Relaxed structures: HfSnS2Se2

In a sheet of HfSnS2Se2, a fraction x of the S atoms was replaced by Te. Every composition used one cell of 12 atoms with 4 of these sites, and the atoms and the in-plane lattice relaxed.

A sheet of HfSnS2Se2, relaxed in PBE (GPAW):
12
Lattice="3.7236 6.6051 0 -7.4471 0 0 0 0 16.0791" pbc="T T F"
S -5.585 1.094 6.492
S -1.862 1.094 6.492
S -3.724 4.333 6.567
S 0 4.333 6.567
Hf -3.724 6.589 7.752
Hf 0 6.589 7.752
Sn -1.862 3.374 8.14
Sn 1.862 3.374 8.14
Se -1.862 5.648 9.548
Se 1.862 5.648 9.548
Se -3.724 2.079 9.576
Se 0 2.079 9.576

A sheet of Hf2Sn2TeS3Se4, relaxed in PBE (GPAW):
12
Lattice="3.759 6.8092 0 -7.5179 0 0 0 0 16.1713" pbc="T T F"
Te 0 4.364 6.269
S -5.648 0.927 6.496
S -1.87 0.927 6.496
S -3.759 4.473 6.721
Hf -3.759 0.118 7.827
Hf -3.759 6.782 7.815
Sn -1.873 3.603 8.298
Sn 1.873 3.603 8.298
Se 0 2.126 9.59
Se -3.759 2.207 9.607
Se -1.851 5.862 9.635
Se 1.851 5.862 9.635

A sheet of HfSnTeSSe2, relaxed in PBE (GPAW):
12
Lattice="3.7548 6.6995 0 -7.661 0.0852 0 0 0 16.2257" pbc="T T F"
Te -1.956 0.888 6.167
Te -0.002 4.656 6.233
S -3.913 4.56 6.689
S -5.732 1.18 6.784
Sn -1.974 3.315 7.974
Hf -3.786 6.69 8.058
Hf -3.927 0.146 8.239
Sn 1.851 3.441 8.19
Se -0.066 2.149 9.618
Se -3.836 2.336 9.712
Se -1.953 5.568 9.655
Se 1.855 5.777 9.689

A sheet of Hf2Sn2Te3SSe4, relaxed in PBE (GPAW):
12
Lattice="3.8101 6.9667 0 -7.6202 0 0 0 0 16.2801" pbc="T T F"
Te -5.715 0.949 6.301
Te -3.836 4.812 6.308
Te 0.026 4.812 6.308
S -1.905 1.098 6.847
Sn -5.715 3.327 8.002
Sn -1.905 3.478 8.135
Hf -3.723 0.061 8.302
Hf -0.087 0.061 8.302
Se -3.841 2.319 9.724
Se 0.031 2.319 9.724
Se 1.905 5.724 9.683
Se -1.905 5.874 9.693
